Relaxed structures: ZrSnSe4

In ZrSnSe4, one Sn atom in 6 was replaced by Al, Ga or Bi. All runs used one cell of 36 atoms, in which the atoms and the lattice relaxed.

ZrSnSe4 (P21/m), relaxed in r2SCAN+D3(BJ) (our DFT code):
{"group": "P2_1/m", "cell": {"a": 9.032, "b": 3.802, "c": 9.152, "beta": 93.58}, "sites": [["Se", "2e", 0.083, 0.25, 0.6682], ["Se", "2e", 0.1627, 0.25, 0.079], ["Se", "2e", 0.3373, 0.75, 0.4126], ["Se", "2e", 0.421, 0.75, 0.8309], ["Sn", "2e", 0.1281, 0.25, 0.3773], ["Zr", "2e", 0.3696, 0.75, 0.1127]]}

ZrSnSe4 (P21/m), relaxed in rVV10 (our DFT code):
{"group": "P2_1/m", "cell": {"a": 9.057, "b": 3.87, "c": 9.235, "beta": 95.32}, "sites": [["Se", "2e", 0.0871, 0.25, 0.6736], ["Se", "2e", 0.1618, 0.25, 0.0729], ["Se", "2e", 0.3461, 0.75, 0.4127], ["Se", "2e", 0.4179, 0.75, 0.8276], ["Sn", "2e", 0.1305, 0.25, 0.3793], ["Zr", "2e", 0.369, 0.75, 0.1083]]}

ZrSnSe4 (P21/m), relaxed in HSE06+D3(BJ) (our DFT code):
{"group": "P2_1/m", "cell": {"a": 8.784, "b": 3.754, "c": 8.913, "beta": 95.04}, "sites": [["Se", "2e", 0.0867, 0.25, 0.6728], ["Se", "2e", 0.1589, 0.25, 0.0743], ["Se", "2e", 0.3438, 0.75, 0.4191], ["Se", "2e", 0.4129, 0.75, 0.8259], ["Sn", "2e", 0.1291, 0.25, 0.377], ["Zr", "2e", 0.372, 0.75, 0.1154]]}

ZrSnSe4 (P21/m), relaxed in LDA (CP2K):
{"group": "P2_1/m", "cell": {"a": 8.799, "b": 3.755, "c": 8.959, "beta": 94.86}, "sites": [["Se", "2e", 0.0868, 0.25, 0.6727], ["Se", "2e", 0.1599, 0.25, 0.0725], ["Se", "2e", 0.3457, 0.75, 0.4146], ["Se", "2e", 0.4163, 0.75, 0.826], ["Sn", "2e", 0.1301, 0.25, 0.3774], ["Zr", "2e", 0.3704, 0.75, 0.1105]]}

Al substituting for Sn in ZrSnSe4 (P21/m), 1 in 6, relaxed in r2SCAN+D3(BJ) (our DFT code):
36
Lattice="-0.4378 0 8.9742 9.0921 0 -0.2023 0 11.3053 0" pbc="T T T"
Se 6.069 2.739 0.555
Se 6.06 6.595 0.62
Se 6.069 10.451 0.555
Sn 3.425 2.797 1.034
Sn 3.425 10.392 1.034
Sn 3.384 6.595 1.066
Se 0.657 2.817 1.437
Se 0.643 6.595 1.442
Se 0.657 10.373 1.437
Se 3.622 0.942 2.97
Se 3.623 4.697 2.953
Se 3.623 8.492 2.953
Zr 0.881 0.942 3.332
Zr 0.886 4.692 3.314
Zr 0.886 8.498 3.314
Se 7.354 0.942 3.563
Se 7.354 4.702 3.569
Se 7.354 8.488 3.569
Se 1.263 2.822 5.209
Se 1.279 6.595 5.193
Se 1.263 10.367 5.209
Zr 7.739 6.595 5.439
Zr 7.69 2.805 5.49
Zr 7.69 10.384 5.49
Se 5.029 6.595 5.832
Se 5.019 2.736 5.882
Se 5.019 10.454 5.882
Se 8.034 4.715 7.325
Se 8.034 8.475 7.325
Se 7.929 0.942 7.353
Al 5.289 0.942 7.717
Sn 5.296 4.668 7.715
Sn 5.296 8.522 7.715
Se 2.713 0.942 8.11
Se 2.61 4.711 8.147
Se 2.61 8.478 8.147

Al substituting for Sn in ZrSnSe4 (P21/m), 1 in 6, relaxed in rVV10 (our DFT code):
36
Lattice="-0.6081 0 8.9609 9.1293 0 -0.3727 0 11.5866 0" pbc="T T T"
Se 6.14 2.789 0.442
Se 6.14 10.729 0.442
Se 6.133 6.759 0.529
Sn 3.448 2.869 1.001
Sn 3.407 6.759 1.047
Sn 3.448 10.649 1.001
Se 0.573 2.887 1.417
Se 0.565 6.759 1.423
Se 0.573 10.631 1.417
Se 3.588 0.966 2.979
Se 3.591 4.808 2.97
Se 3.591 8.709 2.97
Zr 0.778 0.966 3.302
Zr 0.782 4.807 3.282
Zr 0.782 8.71 3.282
Se 7.274 0.966 3.396
Se 7.273 4.815 3.405
Se 7.273 8.703 3.405
Se 1.208 2.89 5.191
Se 1.224 6.759 5.17
Se 1.208 10.627 5.191
Zr 7.664 2.874 5.335
Zr 7.711 6.759 5.282
Zr 7.664 10.643 5.335
Se 4.928 6.759 5.627
Se 4.922 2.784 5.707
Se 4.922 10.734 5.707
Se 7.878 0.966 7.188
Se 7.981 4.833 7.16
Se 7.981 8.684 7.16
Al 5.113 0.966 7.573
Sn 5.142 4.787 7.558
Sn 5.142 8.731 7.558
Se 2.519 0.966 8.013
Se 2.407 4.831 8.062
Se 2.407 8.687 8.062

Al substituting for Sn in ZrSnSe4 (P21/m), 1 in 6, relaxed in LDA (CP2K):
36
Lattice="-0.5562 0 8.7108 8.8441 0 -0.3284 0 11.2274 0" pbc="T T T"
Se 5.945 2.715 0.469
Se 5.938 6.549 0.539
Se 5.945 10.384 0.469
Sn 3.32 2.78 0.982
Sn 3.281 6.549 1.02
Sn 3.32 10.318 0.982
Se 0.55 2.798 1.363
Se 0.537 6.549 1.368
Se 0.55 10.301 1.363
Se 3.503 0.936 2.906
Se 3.508 4.663 2.894
Se 3.508 8.436 2.894
Zr 0.776 0.936 3.226
Zr 0.786 4.66 3.208
Zr 0.786 8.438 3.208
Se 7.041 0.936 3.31
Se 7.042 4.669 3.32
Se 7.042 8.43 3.32
Se 1.205 2.8 5.072
Se 1.225 6.549 5.051
Se 1.205 10.298 5.072
Zr 7.429 2.79 5.202
Zr 7.476 6.549 5.158
Zr 7.429 10.309 5.202
Se 4.778 6.549 5.5
Se 4.767 2.712 5.558
Se 4.767 10.386 5.558
Se 7.662 0.936 7.037
Se 7.777 4.682 7.01
Se 7.777 8.417 7.01
Al 5.027 0.936 7.38
Sn 5.035 4.639 7.376
Sn 5.035 8.46 7.376
Se 2.474 0.936 7.801
Se 2.37 4.68 7.842
Se 2.37 8.419 7.842

Ga substituting for Sn in ZrSnSe4 (P21/m), 1 in 6, relaxed in r2SCAN+D3(BJ) (our DFT code):
36
Lattice="-0.4486 0 8.9995 9.1334 0 -0.2113 0 11.2871 0" pbc="T T T"
Se 6.06 2.714 0.531
Se 6.06 10.454 0.531
Se 6.082 6.584 0.614
Sn 3.409 2.812 1.046
Sn 3.409 10.356 1.046
Sn 3.403 6.584 1.052
Se 0.647 2.817 1.443
Se 0.668 6.584 1.442
Se 0.647 10.352 1.443
Se 3.634 0.941 2.964
Se 3.631 4.701 2.953
Se 3.631 8.467 2.953
Zr 0.896 0.941 3.335
Zr 0.872 4.687 3.324
Zr 0.872 8.481 3.324
Se 7.414 0.941 3.589
Se 7.397 4.684 3.587
Se 7.397 8.484 3.587
Se 1.311 2.828 5.202
Se 1.275 6.584 5.21
Se 1.311 10.34 5.202
Zr 7.781 6.584 5.449
Zr 7.791 2.776 5.538
Zr 7.791 10.393 5.538
Se 5.057 6.584 5.84
Se 5.079 2.736 5.882
Se 5.079 10.432 5.882
Se 8.125 0.941 7.329
Se 8.057 4.716 7.351
Se 8.057 8.453 7.351
Ga 5.045 0.941 7.724
Sn 5.314 4.662 7.726
Sn 5.314 8.506 7.726
Se 2.572 0.941 8.155
Se 2.618 4.703 8.158
Se 2.618 8.466 8.158

Ga substituting for Sn in ZrSnSe4 (P21/m), 1 in 6, relaxed in rVV10 (our DFT code):
36
Lattice="-0.6367 0 8.9587 9.1714 0 -0.3994 0 11.5912 0" pbc="T T T"
Se 6.136 2.779 0.413
Se 6.136 10.745 0.413
Se 6.162 6.762 0.516
Sn 3.445 2.894 1.018
Sn 3.431 6.762 1.031
Sn 3.445 10.629 1.018
Se 0.566 2.894 1.418
Se 0.603 6.762 1.419
Se 0.566 10.629 1.418
Se 3.597 0.966 2.971
Se 3.6 4.823 2.97
Se 3.6 8.7 2.97
Zr 0.788 0.966 3.292
Zr 0.766 4.808 3.29
Zr 0.766 8.715 3.29
Se 7.322 0.966 3.371
Se 7.312 4.815 3.378
Se 7.312 8.708 3.378
Se 1.235 2.899 5.173
Se 1.205 6.762 5.18
Se 1.235 10.624 5.173
Zr 7.727 2.851 5.325
Zr 7.735 6.762 5.257
Zr 7.727 10.672 5.325
Se 4.941 6.762 5.608
Se 4.964 2.807 5.66
Se 4.964 10.716 5.66
Se 8.074 0.966 7.112
Se 7.987 4.837 7.139
Se 7.987 8.687 7.139
Ga 4.838 0.966 7.529
Sn 5.148 4.793 7.54
Sn 5.148 8.73 7.54
Se 2.348 0.966 8.044
Se 2.404 4.83 8.044
Se 2.404 8.693 8.044

Ga substituting for Sn in ZrSnSe4 (P21/m), 1 in 6, relaxed in LDA (CP2K):
36
Lattice="-0.586 0 8.7104 8.8721 0 -0.357 0 11.2323 0" pbc="T T T"
Se 5.935 2.702 0.431
Se 5.935 10.402 0.431
Se 5.96 6.552 0.515
Sn 3.307 2.8 0.991
Sn 3.305 6.552 1.007
Sn 3.307 10.305 0.991
Se 0.54 2.804 1.366
Se 0.572 6.552 1.367
Se 0.54 10.301 1.366
Se 3.511 0.936 2.898
Se 3.513 4.673 2.892
Se 3.513 8.431 2.892
Zr 0.789 0.936 3.219
Zr 0.771 4.663 3.215
Zr 0.771 8.442 3.215
Se 7.077 0.936 3.288
Se 7.066 4.665 3.296
Se 7.066 8.439 3.296
Se 1.233 2.808 5.06
Se 1.205 6.552 5.062
Zr 7.487 6.552 5.131
Se 1.233 10.296 5.06
Zr 7.483 2.77 5.191
Zr 7.483 10.334 5.191
Se 4.797 2.722 5.52
Se 4.777 6.552 5.47
Se 4.797 10.382 5.52
Se 7.798 0.936 6.971
Se 7.767 4.688 6.989
Se 7.767 8.416 6.989
Sn 5.022 4.645 7.349
Sn 5.022 8.46 7.349
Ga 4.781 0.936 7.355
Se 2.314 0.936 7.824
Se 2.354 4.682 7.827
Se 2.354 8.422 7.827

Bi substituting for Sn in ZrSnSe4 (P21/m), 1 in 6, relaxed in r2SCAN+D3(BJ) (our DFT code):
36
Lattice="-0.4808 0 9.036 9.1226 0 -0.2469 0 11.4612 0" pbc="T T T"
Se 6.062 6.686 0.578
Se 6.045 3 0.678
Se 6.045 10.372 0.678
Sn 3.371 6.686 1.046
Sn 3.363 2.88 1.078
Sn 3.363 10.491 1.078
Se 0.621 2.874 1.472
Se 0.664 6.686 1.464
Se 0.621 10.498 1.472
Se 3.613 0.955 2.954
Se 3.611 4.797 2.952
Se 3.611 8.575 2.952
Zr 0.863 0.955 3.323
Zr 0.86 4.772 3.343
Zr 0.86 8.6 3.343
Se 7.371 0.955 3.568
Se 7.393 4.812 3.572
Se 7.393 8.559 3.572
Se 1.282 2.867 5.19
Se 1.277 6.686 5.225
Se 1.282 10.504 5.19
Zr 7.768 2.866 5.453
Zr 7.8 6.686 5.476
Zr 7.768 10.505 5.453
Se 5.051 2.968 5.744
Se 5.051 10.404 5.744
Se 5.032 6.686 5.846
Se 8.128 0.955 7.26
Se 8.004 4.767 7.329
Se 8.004 8.604 7.329
Bi 5.273 0.955 7.743
Sn 5.252 4.783 7.724
Sn 5.252 8.588 7.724
Se 2.562 4.772 8.193
Se 2.562 8.599 8.193
Se 2.472 0.955 8.26

Bi substituting for Sn in ZrSnSe4 (P21/m), 1 in 6, relaxed in rVV10 (our DFT code):
36
Lattice="-0.6589 0 9.0638 9.1772 0 -0.4247 0 11.675 0" pbc="T T T"
Se 6.125 6.81 0.479
Se 6.128 3.059 0.607
Se 6.128 10.562 0.607
Sn 3.407 2.929 1.048
Sn 3.36 6.81 0.975
Sn 3.407 10.692 1.048
Se 0.534 2.924 1.465
Se 0.584 6.81 1.457
Se 0.534 10.696 1.465
Se 3.575 0.973 2.995
Se 3.574 4.905 2.964
Se 3.574 8.715 2.964
Zr 0.759 0.973 3.325
Zr 0.771 4.843 3.342
Zr 0.771 8.778 3.342
Se 7.298 0.973 3.386
Se 7.338 4.922 3.403
Se 7.338 8.699 3.403
Se 1.212 2.915 5.208
Se 1.227 6.81 5.244
Se 1.212 10.705 5.208
Zr 7.694 2.922 5.312
Zr 7.787 6.81 5.339
Zr 7.694 10.698 5.312
Se 4.962 3.025 5.548
Se 4.962 10.596 5.548
Se 4.955 6.81 5.685
Se 8.096 0.973 7.111
Se 7.974 4.849 7.184
Se 7.974 8.772 7.184
Bi 5.167 0.973 7.644
Sn 5.101 4.861 7.617
Sn 5.101 8.76 7.617
Se 2.356 4.839 8.121
Se 2.356 8.782 8.121
Se 2.291 0.973 8.225

Bi substituting for Sn in ZrSnSe4 (P21/m), 1 in 6, relaxed in HSE06+D3(BJ) (our DFT code):
36
Lattice="-0.5927 0 8.782 8.8672 0 -0.3666 0 11.3163 0" pbc="T T T"
Se 5.921 6.601 0.508
Se 5.903 2.958 0.617
Se 5.903 10.244 0.617
Sn 3.249 2.843 1.005
Sn 3.255 6.601 0.965
Sn 3.249 10.36 1.005
Se 0.532 2.837 1.388
Se 0.574 6.601 1.378
Se 0.532 10.366 1.388
Se 3.517 0.943 2.869
Se 3.518 4.745 2.864
Se 3.518 8.457 2.864
Zr 0.804 0.943 3.238
Se 7.064 0.943 3.3
Zr 0.808 4.709 3.252
Se 7.091 4.757 3.309
Se 7.091 8.445 3.309
Zr 0.808 8.493 3.252
Se 1.222 2.83 5.087
Se 1.219 6.601 5.121
Se 1.222 10.373 5.087
Zr 7.447 2.834 5.174
Zr 7.494 6.601 5.201
Zr 7.447 10.368 5.174
Se 4.775 2.935 5.44
Se 4.775 10.268 5.44
Se 4.764 6.601 5.562
Se 7.849 0.943 6.981
Se 7.726 4.703 7.046
Se 7.726 8.499 7.046
Bi 5.031 0.943 7.435
Sn 5.001 4.716 7.424
Sn 5.001 8.486 7.424
Se 2.241 0.943 7.946
Se 2.334 4.706 7.882
Se 2.334 8.496 7.882

Bi substituting for Sn in ZrSnSe4 (P21/m), 1 in 6, relaxed in LDA (CP2K):
36
Lattice="-0.6111 0 8.8055 8.8802 0 -0.3851 0 11.3204 0" pbc="T T T"
Se 5.937 6.604 0.482
Se 5.921 2.966 0.609
Se 5.921 10.241 0.609
Sn 3.267 2.843 1.026
Sn 3.262 6.604 0.965
Sn 3.267 10.364 1.026
Se 0.505 2.838 1.41
Se 0.574 6.604 1.404
Se 0.505 10.369 1.41
Se 3.487 0.943 2.91
Se 3.491 4.753 2.895
Se 3.491 8.454 2.895
Zr 0.755 0.943 3.242
Se 7.055 0.943 3.301
Zr 0.766 4.701 3.263
Se 7.088 4.767 3.308
Se 7.088 8.44 3.308
Zr 0.766 8.506 3.263
Se 1.217 2.826 5.078
Se 1.214 6.604 5.12
Se 1.217 10.381 5.078
Zr 7.469 2.833 5.175
Zr 7.528 6.604 5.191
Zr 7.469 10.375 5.175
Se 4.8 2.935 5.407
Se 4.8 10.272 5.407
Se 4.784 6.604 5.543
Se 7.881 0.943 6.947
Se 7.743 4.704 7.02
Se 7.743 8.503 7.02
Bi 5.028 0.943 7.442
Sn 4.978 4.714 7.417
Sn 4.978 8.493 7.417
Se 2.309 4.699 7.904
Se 2.309 8.508 7.904
Se 2.229 0.943 7.995
